Computed properties of Li5As (R32)

Li5As was modelled from Li5Bi (R32; itself made from Au5Sn by substitution) by replacing Bi by As.

How was it computed?
We optimised the atoms and lattice with plane-wave PBE in GPAW, keeping the symmetry. For comparison we relaxed it with the machine-learned potential PET-MAD-S 1.6.

Computing times, on virtual CPUs of a shared server
Method | k-points | One run
PBE (GPAW) | 9×9×9 | 78 s on 2 CPUs
LAK (VASP) | 9×9×9 | not given
PET-MAD-S 1.6 | n/a | under 1 s on 1 CPU
One run is the wall time to compute the 6-atom cell from scratch, at fixed geometry with those k-points, plus any analysis of its bands, orbitals and charges, which differs between methods.

A machine-learned potential finds that this structure, once disturbed, distorts and gains at least 106 meV per atom. The density of states is a broadened average over interpolated bands, and can be 20% or more from the value at the Fermi level itself.

What does the calculation predict?
Property | Method and value
Formation energy (eV/atom) | PBE gives −0.311, PET-MAD-S 1.6 gives −0.340
Volume per atom (Å³) | PBE gives 16.36, PET-MAD-S 1.6 gives 16.47
Density of states at E_F (states/eV per atom) | PBE gives 0.36
Highest phonon at Γ (cm⁻¹) | PET-MAD-S 1.6 gives 415

It has no band gap in PBE.

What is known of its stability?
At 0 K, local-orbital PBE in the program SIESTA finds no imaginary vibration at the zone centre, though PET-MAD-S 1.6 finds almost no stiffness against one strain.

Where are the atoms?
data_Li5As
_symmetry_space_group_name_H-M 'R32'
_symmetry_Int_Tables_number 155
_cell_length_a 4.937
_cell_length_b 4.937
_cell_length_c 13.951
_cell_angle_alpha 90
_cell_angle_beta 90
_cell_angle_gamma 120
loop_
_atom_site_label
_atom_site_fract_x
_atom_site_fract_y
_atom_site_fract_z
Li1 0 0 0.3483
Li2 0 0.6379 0.5
As1 0 0 0